Monoclinic GaAlB2N4 from first principles

The starting structure is that of AlN (P6_3mc), with 1/2 of the Al replaced by B and 1/4 of the Al replaced by Ga in one ordered arrangement.

Structure relaxed by PBEsol in the program VASP. Also run on that structure: the hybrid HSE06@PBE (GPAW). Relaxed separately: the machine-learned potential PET-OMat-S+D3(BJ).

{"space_group": "Cm (No. 8)", "abc_angstrom": [10.51, 2.827, 5.015], "angles": [90, 117.46, 90], "sites": [["B", "2a", 0.2527, 0, 0.6014], ["B", "2a", 0.9937, 0, 0.6576], ["N", "2a", 0.0754, 0, 0.4413], ["N", "2a", 0.8139, 0, 0.5055], ["N", "2a", 0.5421, 0, 0.8437], ["N", "2a", 0.3124, 0, 0.9405], ["Al", "2a", 0.5065, 0, 0.1756], ["Ga", "2a", 0.7434, 0, 0.0744]]}

Al has 4 N at 1.83 to 1.87 Å; Ga has 4 N at 1.85 to 1.94 Å; B has 4 N at 1.52 to 1.71 Å.

At 0 K, PBEsol finds no imaginary vibration at the zone centre.

Property | Method and value
Band gap (eV) | PBEsol gives 3.90, HSE06@PBE gives 5.41
Formation energy (eV/atom) | PBEsol gives −0.884, PET-OMat-S+D3(BJ) gives −0.870
Volume per atom (Å³) | PBEsol gives 8.26, PET-OMat-S+D3(BJ) gives 8.29
Mean static permittivity | PBEsol gives 10.5
Bulk modulus (GPa) | PBEsol gives 260, PET-OMat-S+D3(BJ) gives 250
Harmonic-mean hole mass (m_e) | PBEsol gives 0.69
Mean electronic permittivity | PBEsol gives 5.15

In PBEsol the gap is direct; the valence edge is mainly N p.

Computing times, on virtual CPUs of a shared server
Method | k-points | One run
PBEsol (VASP) | 9×6×9 | not given
HSE06@PBE (GPAW) | 5×3×5 | 4.1 min on 2 CPUs
PET-OMat-S+D3(BJ) | n/a | under 1 s on 1 CPU
One run is the wall time to compute the 8-atom cell from scratch, at fixed geometry with those k-points, plus any analysis of its bands, orbitals and charges, which differs between methods.